Trigonal Ru3ZrSi2 from first principles

This crystal was derived from RuSi (Pm-3m) by replacing 33.3% of the Si by Zr in an ordered pattern.

Method
Structure relaxed by r2SCAN in the program VASP. Relaxed separately: the machine-learned potential PET-OMAD-S.

Computing times, on virtual CPUs of a shared Intel Xeon server
Method | k-points | One run
r2SCAN (VASP) | 10×10×7 | not given
MS2 (GPAW) | 10×10×7 | 5.6 min on 4 CPUs
SCAN+rVV10 (VASP) | 10×10×7 | not given
HSE06 (VASP) | 10×10×6 | not given
PET-OMAD-S | n/a | under 1 s on 1 CPU
One run is the wall time to compute the 6-atom cell from scratch, at fixed geometry with those k-points, plus any analysis of its bands, orbitals and charges, which differs between methods. HSE06 (VASP) takes its exact exchange from every second k-point along each axis.

The thermal expansion is from quasi-harmonic theory to first order, for the perfect crystal. Against 74 measured crystals, r2SCAN's mean coefficient was typically 10% off, and one time in ten 30% or more. PBEsol's was no worse, at 9% and 21%. The phonons were computed in supercells, with k-meshes of their own and a smearing of 0.3 eV. The learned potential's expansion is only a rough guide: typically 10% off PBEsol's, and at times a third or more. A metal's electrons add a small part, which the learned potential leaves out. The heat capacity is that of harmonic phonons and any free electrons at the static lattice, with the work of expansion. Against 65 measured crystals, the heat capacity in r2SCAN or PBEsol was typically 1.5% off, and one time in ten 5% or more.

Structure
{"space_group": "P-3m1 (No. 164)", "abc_angstrom": [4.272, 4.272, 5.296], "angles": [90, 90, 120], "sites": [["Zr", "1b", 0, 0, 0.5], ["Si", "2d", 0.3333, 0.6667, 0.1648], ["Ru", "2d", 0.6667, 0.3333, 0.3085], ["Ru", "1a", 0, 0, 0]]}

Properties
Method | Formation energy (eV/atom) | Volume per atom (Å³) | Mean linear thermal expansion coefficient at 300 K (10⁻⁶/K) | Heat capacity at constant pressure at 300 K (J/(K·mol of atoms))
r2SCAN | −0.728 | 13.95 | 8.09 | 23.0
PET-OMAD-S | −0.752 | 13.75 | 7.58 | 22.8

It has no band gap in r2SCAN, and the states at the Fermi level are mainly Ru d.

Stability
At 0 K, r2SCAN finds no imaginary vibration at the zone centre. Its r2SCAN energy of mixing from RuSi and RuZr in the Pm-3m structure is −54 meV/atom.